Relaxed structures: CdZn3S2Se2

In CdZn3S2Se2, every Zn atom was replaced by Be, Mg, Cu or Hg. Each began in the structure of CdZn3S2Se2, and the atoms and the lattice relaxed within its symmetry.

CdMg3S2Se2 (P3m1), relaxed in PBE (GPAW):
{"group": "P3m1", "cell": {"a": 4.175, "c": 13.577}, "sites": [["Cd", "1a", 0, 0, 0.5092], ["Mg", "1a", 0, 0, 0.9899], ["Mg", "1b", "1/3", "2/3", 0.7542], ["Mg", "1c", "2/3", "1/3", 0.247], ["S", "1a", 0, 0, 0.8083], ["S", "1b", "1/3", "2/3", 0.5728], ["Se", "1a", 0, 0, 0.3124], ["Se", "1c", "2/3", "1/3", 0.056]]}

CdCu3S2Se2 (P3m1), relaxed in PBE (GPAW) (doubtful):
{"group": "P3m1", "cell": {"a": 3.883, "c": 13.053}, "sites": [["Cd", "1a", 0, 0, 0.5036], ["Cu", "1a", 0, 0, 0.9859], ["Cu", "1b", "1/3", "2/3", 0.7645], ["Cu", "1c", "2/3", "1/3", 0.2381], ["S", "1a", 0, 0, 0.8148], ["S", "1b", "1/3", "2/3", 0.5884], ["Se", "1a", 0, 0, 0.3005], ["Se", "1c", "2/3", "1/3", 0.0542]]}

CdHg3S2Se2 (P3m1), relaxed in PBE (GPAW):
{"group": "P3m1", "cell": {"a": 4.324, "c": 14.138}, "sites": [["Cd", "1a", 0, 0, 0.5111], ["Hg", "1a", 0, 0, 0.9897], ["Hg", "1b", "1/3", "2/3", 0.7484], ["Hg", "1c", "2/3", "1/3", 0.251], ["S", "1a", 0, 0, 0.806], ["S", "1b", "1/3", "2/3", 0.5633], ["Se", "1a", 0, 0, 0.3208], ["Se", "1c", "2/3", "1/3", 0.0597]]}
